Crystal record: TaWTiN3 (P-62m)

This crystal was built from TaWMoN3 (P-6; itself made from TaN by substitution) by replacing Mo by Ti, then rearranging the Ti and W atoms into a pattern of space group P-62m.

Method
Structure relaxed by PBEsol in the program Quantum ESPRESSO. Relaxed separately: the machine-learned potential MACE-MPA-0.

Computing times, on virtual CPUs of a shared server
Method | k-points | One run
PBEsol (Quantum ESPRESSO) | 7×7×6 | 2.4 min on 8 CPUs
r2SCAN (VASP) | 7×7×6 | not given
MACE-MPA-0 | n/a | under 1 s on 1 CPU
One run is the wall time to compute the 12-atom cell from scratch, at fixed geometry with those k-points, plus any analysis of its bands, orbitals and charges, which differs between methods.

The density of states is a broadened average over interpolated bands, and can be 20% or more from the value at the Fermi level itself.

Structure
Hexagonal, P-62m (No. 189), with a = 5.098 Å, c = 5.636 Å
N 6i (0, 0.3957, 0.253)
Ti 2c (1/3, 2/3, 0)
W 2d (1/3, 2/3, 1/2)
Ta 2e (0, 0, 0.246)

Properties
Property | PBEsol | MACE-MPA-0
Formation energy (eV/atom) | −1.237 | −0.899
Volume per atom (Å³) | 10.57 | 10.46
Bulk modulus (GPa) | n/a | 282
Density of states within 0.4 eV of E_F (states/eV per atom) | 0.15 | n/a

It has no band gap in PBEsol, and the states at the Fermi level are mainly W d, Ta d and Ti d.

Stability
At 0 K, MACE-MPA-0 finds it unstable, with imaginary vibration in a supercell of 48 atoms (down to 31i cm⁻¹). In PBEsol another ordering, of space group P-62c, lies 16 meV/atom lower.